Relaxed structures: InAlP2

A uniaxial stress strained InAlP2 along [001]. Positive strain is tensile. The atoms and the rest of the lattice relaxed, so that the only stress is the imposed one.

InAlP2 (P-4m2), +0.8% uniaxial strain along [001], relaxed in PBEsol (VASP):
{"group": "P-4m2", "cell": {"a": 3.997, "c": 5.71}, "sites": [["Al", "1c", 0.5, 0.5, 0.5], ["In", "1a", 0, 0, 0], ["P", "2g", 0, 0.5, 0.2716]]}

InAlP2 (P-4m2), +1.6% uniaxial strain along [001], relaxed in PBEsol (VASP):
{"group": "P-4m2", "cell": {"a": 3.986, "c": 5.755}, "sites": [["Al", "1c", 0.5, 0.5, 0.5], ["In", "1a", 0, 0, 0], ["P", "2g", 0, 0.5, 0.2714]]}

InAlP2 (P-4m2), +2.4% uniaxial strain along [001], relaxed in PBEsol (VASP):
{"group": "P-4m2", "cell": {"a": 3.976, "c": 5.801}, "sites": [["Al", "1c", 0.5, 0.5, 0.5], ["In", "1a", 0, 0, 0], ["P", "2g", 0, 0.5, 0.2711]]}

InAlP2 (P-4m2), +2.4% uniaxial strain along [001], other dimensions held, relaxed in PBEsol (VASP):
{"group": "P-4m2", "cell": {"a": 4.008, "c": 5.801}, "sites": [["Al", "1c", 0.5, 0.5, 0.5], ["In", "1a", 0, 0, 0], ["P", "2g", 0, 0.5, 0.2712]]}
